Computed properties of ScBPAs (R3m)

This crystal was modelled from InAlPAs (R3m; itself made from AlP by substitution) by replacing Al by B, then replacing In by Sc.

We optimised the atoms and lattice with plane-wave PBEsol in our DFT code, keeping the symmetry. We then ran the hybrid HSEsol+SOC (our DFT code) on the result. For comparison we relaxed it with the machine-learned potential MACE-MPA-0.

Computing times, on virtual CPUs of a shared Intel Xeon (Granite Rapids) server
Method | k-points | One run
PBEsol (our DFT code) | 12×12×12 | 61 s on 1 CPU
r2SCAN (VASP) | 12×12×12 | not given
HSEsol+SOC (our DFT code) | 7×7×7 | 4.3 min on 4 CPUs
MACE-MPA-0 | n/a | under 1 s on 1 CPU
One run is the wall time to compute the 4-atom cell from scratch, at fixed geometry with those k-points, plus any analysis of its bands, orbitals and charges, which differs between methods.

A machine-learned potential finds that this structure, once disturbed, distorts and gains at least 123 meV per atom. The HSEsol+SOC k-mesh misses a band edge, which was reached by a step of 0.09 eV along the PBEsol bands. The formation energy's elemental references include orthorhombic P.

The crystal is trigonal (R3m). Its primitive cell in fractional coordinates:
a, b, c = 7.056, 7.056, 7.056 Å; α, β, γ = 29.23°, 29.23°, 29.23°
B 0.4944 0.4944 0.4944
P 0.397 0.397 0.397
As 0.8613 0.8613 0.8613
Sc 0.9973 0.9973 0.9973

Sc has 1 As at 2.75 and 3 P at 2.46 Å; B has 3 As at 2.16 and 1 P at 1.97 Å.

At 0 K, PBEsol finds no imaginary vibration at the zone centre, though MACE-MPA-0 finds it unstable against strain.

Property | Method and value
Band gap (eV) | PBEsol gives 0.25, HSEsol+SOC gives 0.75
Formation energy (eV/atom) | PBEsol gives −0.194, MACE-MPA-0 gives −0.267
Volume per atom (Å³) | PBEsol gives 18.52, MACE-MPA-0 gives 18.38
Highest TO phonon at Γ (cm⁻¹) | PBEsol gives 614, MACE-MPA-0 gives 517